Relaxed structures: WMo3SSe7

One point defect at a time was put into WMo3SSe7: S-on-Se antisite (site 2 of 7); W-on-Se antisite (site 5 of 7); Cu interstitial. The perfect cell has 36 atoms. Its lattice was held, and the atoms relaxed.

WMo3SSe7 (P3m1), relaxed in rev-vdW-DF2 (VASP):
{"group": "P3m1", "cell": {"a": 3.286, "c": 25.934}, "sites": [["Mo", "1b", "1/3", "2/3", 0.3796], ["Mo", "1b", "1/3", "2/3", 0.874], ["Mo", "1c", "2/3", "1/3", 0.6222], ["S", "1c", "2/3", "1/3", 0.4381], ["Se", "1b", "1/3", "2/3", 0.0612], ["Se", "1b", "1/3", "2/3", 0.1918], ["Se", "1b", "1/3", "2/3", 0.5573], ["Se", "1b", "1/3", "2/3", 0.6871], ["Se", "1c", "2/3", "1/3", 0.3142], ["Se", "1c", "2/3", "1/3", 0.8091], ["Se", "1c", "2/3", "1/3", 0.9389], ["W", "1c", "2/3", "1/3", 0.1265]]}

A neutral S-on-Se antisite (site 2 of 7) in WMo3SSe7 (P3m1), 36-atom cell, relaxed in rev-vdW-DF2 (VASP):
{"group": "P31m", "cell": {"a": 5.691, "c": 25.934}, "sites": [["Mo", "1a", 0, 0, 0.6217], ["Mo", "2b", "1/3", "2/3", 0.6218], ["Mo", "3c", 0, 0.329, 0.3784], ["Mo", "3c", 0, 0.3333, 0.8741], ["S", "1a", 0, 0, 0.3193], ["S", "1a", 0, 0, 0.4382], ["S", "2b", "1/3", "2/3", 0.4366], ["Se", "1a", 0, 0, 0.8092], ["Se", "1a", 0, 0, 0.939], ["Se", "2b", "1/3", "2/3", 0.3131], ["Se", "2b", "1/3", "2/3", 0.8092], ["Se", "2b", "1/3", "2/3", 0.939], ["Se", "3c", 0, 0.3328, 0.1926], ["Se", "3c", 0, 0.3333, 0.6867], ["Se", "3c", 0, 0.3334, 0.5568], ["Se", "3c", 0, 0.3335, 0.0619], ["W", "1a", 0, 0, 0.1272], ["W", "2b", "1/3", "2/3", 0.1273]]}

A neutral W-on-Se antisite (site 5 of 7) in WMo3SSe7 (P3m1), 36-atom cell, spin-polarized, relaxed in rev-vdW-DF2 (VASP):
{"group": "P31m", "cell": {"a": 5.691, "c": 25.934}, "sites": [["Mo", "1a", 0, 0, 0.3808], ["Mo", "1a", 0, 0, 0.8711], ["Mo", "2b", "1/3", "2/3", 0.3807], ["Mo", "2b", "1/3", "2/3", 0.8699], ["Mo", "3c", 0, 0.678, 0.6265], ["S", "3c", 0, 0.6665, 0.4393], ["Se", "1a", 0, 0, 0.0597], ["Se", "1a", 0, 0, 0.1905], ["Se", "1a", 0, 0, 0.5586], ["Se", "2b", "1/3", "2/3", 0.0597], ["Se", "2b", "1/3", "2/3", 0.1905], ["Se", "2b", "1/3", "2/3", 0.5606], ["Se", "2b", "1/3", "2/3", 0.6919], ["Se", "3c", 0, 0.6652, 0.9354], ["Se", "3c", 0, 0.6668, 0.3153], ["Se", "3c", 0, 0.6717, 0.8049], ["W", "1a", 0, 0, 0.6935], ["W", "3c", 0, 0.667, 0.1251]]}

A neutral Cu interstitial in WMo3SSe7 (P3m1), 36-atom cell, spin-polarized, relaxed in rev-vdW-DF2 (VASP):
{"group": "P31m", "cell": {"a": 5.691, "c": 25.934}, "sites": [["Cu", "1a", 0, 0, 0.4909], ["Mo", "3c", 0, 0.3331, 0.6267], ["Mo", "3c", 0, 0.666, 0.3722], ["Mo", "3c", 0, 0.6667, 0.8745], ["S", "3c", 0, 0.3293, 0.4316], ["Se", "3c", 0, 0.3313, 0.3069], ["Se", "3c", 0, 0.3333, 0.9393], ["Se", "3c", 0, 0.3333, 0.8097], ["Se", "3c", 0, 0.6667, 0.1883], ["Se", "3c", 0, 0.6667, 0.0579], ["Se", "3c", 0, 0.6676, 0.6915], ["Se", "3c", 0, 0.6694, 0.5611], ["W", "3c", 0, 0.3333, 0.1231]]}
